Crystal record: Mo3Fe3In2 (R-3m)

This crystal was derived from Mo3Fe3Ga2 (C2/m; itself made from Mn3Ga by substitution) by replacing Ga by In.

Method
We optimised the atoms and lattice with plane-wave PBEsol in VASP, keeping the symmetry. For comparison we relaxed it with the machine-learned potential MACE-MPA-0.

Computing times, on virtual CPUs of a shared server
Method | k-points | One run
PBEsol (VASP) | 11×11×11 | 2.8 min on 12 CPUs
MACE-MPA-0 | n/a | under 1 s on 1 CPU
One run is the wall time to compute the 8-atom cell from scratch, at fixed geometry with those k-points, plus any analysis of its bands, orbitals and charges, which differs between methods.

A machine-learned potential finds that this structure, once disturbed, distorts and gains at least 18 meV per atom. The density of states is a broadened average over interpolated bands, and can be 20% or more from the value at the Fermi level itself. The spins were started parallel, and another order may lie lower.

Structure
data_Mo3Fe3In2
_symmetry_space_group_name_H-M 'R-3m'
_symmetry_Int_Tables_number 166
_cell_length_a 4.36
_cell_length_b 4.36
_cell_length_c 21.179
_cell_angle_alpha 90
_cell_angle_beta 90
_cell_angle_gamma 120
loop_
_atom_site_label
_atom_site_fract_x
_atom_site_fract_y
_atom_site_fract_z
Fe1 0 0 0.3819
Fe2 0 0 0.5
In1 0 0 0.2604
Mo1 0 0 0
Mo2 0 0 0.1302

Properties
Property | Method and value
Formation energy (eV/atom) | PBEsol gives 0.310, MACE-MPA-0 gives 0.300
Spin moment per atom (μB) | PBEsol gives 0.55
Volume per atom (Å³) | PBEsol gives 14.53, MACE-MPA-0 gives 15.19
Bulk modulus (GPa) | MACE-MPA-0 gives 151
Density of states at E_F (states/eV per atom) | PBEsol gives 1.01

It has no band gap in PBEsol, and the states at the Fermi level are mainly Fe d and Mo d.

Stability
At 0 K, MACE-MPA-0 finds it unstable, with imaginary vibration in a supercell of 32 atoms (down to 52i cm⁻¹). In PBEsol it is unstable against its elements.